Relaxed structures: GdOs2Si2

In GdOs2Si2, one Os atom in 10 was replaced by Co or Mo. All runs used one cell of 25 atoms, in which the atoms and the lattice relaxed.

GdOs2Si2 (I4/mmm), spin-polarized, relaxed in r2SCAN:
{"group": "I4/mmm", "cell": {"a": 4.174, "c": 9.679}, "sites": [["Gd", "2a", 0, 0, 0], ["Os", "4d", 0, 0.5, 0.25], ["Si", "4e", 0, 0, 0.3692]]}

Co substituting for Os in GdOs2Si2 (I4/mmm), 1 in 10, spin-polarized, relaxed in PBEsol:
{"group": "I-4", "cell": {"a": 9.179, "c": 9.709}, "sites": [["Co", "2c", 0, 0.5, 0.25], ["Gd", "2b", 0, 0, 0.5], ["Gd", "8g", 0.0992, 0.3009, 0.0009], ["Os", "2d", 0, 0.5, 0.75], ["Os", "8g", 0.0999, 0.7981, 0.2504], ["Os", "8g", 0.1014, 0.8005, 0.7489], ["Si", "4e", 0, 0, 0.1278], ["Si", "8g", 0.097, 0.3059, 0.3711], ["Si", "8g", 0.0996, 0.3003, 0.6266]]}

Co substituting for Os in GdOs2Si2 (I4/mmm), 1 in 10, spin-polarized, relaxed in r2SCAN:
{"group": "I-4", "cell": {"a": 9.28, "c": 9.687}, "sites": [["Co", "2c", 0, 0.5, 0.25], ["Gd", "2b", 0, 0, 0.5], ["Gd", "8g", 0.0989, 0.3014, 0.001], ["Os", "2d", 0, 0.5, 0.75], ["Os", "8g", 0.0996, 0.7974, 0.2503], ["Os", "8g", 0.1009, 0.8007, 0.749], ["Si", "4e", 0, 0, 0.1309], ["Si", "8g", 0.0975, 0.3048, 0.3685], ["Si", "8g", 0.0999, 0.3002, 0.6304]]}

Mo substituting for Os in GdOs2Si2 (I4/mmm), 1 in 10, spin-polarized, relaxed in PBEsol:
{"group": "I-4", "cell": {"a": 9.184, "c": 9.866}, "sites": [["Gd", "2b", 0, 0, 0.5], ["Gd", "8g", 0.1, 0.2992, 0.9944], ["Mo", "2c", 0, 0.5, 0.25], ["Os", "2d", 0, 0.5, 0.75], ["Os", "8g", 0.0967, 0.7934, 0.2477], ["Os", "8g", 0.1001, 0.8023, 0.7497], ["Si", "4e", 0, 0, 0.1264], ["Si", "8g", 0.1017, 0.2944, 0.3821], ["Si", "8g", 0.1018, 0.2974, 0.6315]]}

Mo substituting for Os in GdOs2Si2 (I4/mmm), 1 in 10, spin-polarized, relaxed in r2SCAN:
{"group": "I-4", "cell": {"a": 9.277, "c": 9.858}, "sites": [["Gd", "2b", 0, 0, 0.5], ["Gd", "8g", 0.1001, 0.299, 0.9945], ["Mo", "2c", 0, 0.5, 0.25], ["Os", "2d", 0, 0.5, 0.75], ["Os", "8g", 0.0971, 0.7942, 0.2478], ["Os", "8g", 0.0997, 0.8018, 0.7498], ["Si", "4e", 0, 0, 0.1291], ["Si", "8g", 0.1018, 0.2976, 0.6335], ["Si", "8g", 0.1019, 0.2941, 0.3791]]}

Mo substituting for Os in GdOs2Si2 (I4/mmm), 1 in 10, spin-polarized, relaxed in HSE06:
{"group": "I-4", "cell": {"a": 9.249, "c": 9.853}, "sites": [["Gd", "2b", 0, 0, 0.5], ["Gd", "8g", 0.1, 0.2981, 0.9933], ["Mo", "2c", 0, 0.5, 0.25], ["Os", "2d", 0, 0.5, 0.75], ["Os", "8g", 0.096, 0.7917, 0.2479], ["Os", "8g", 0.0997, 0.8024, 0.7493], ["Si", "4e", 0, 0, 0.1306], ["Si", "8g", 0.1024, 0.2971, 0.6355], ["Si", "8g", 0.1025, 0.2932, 0.3807]]}
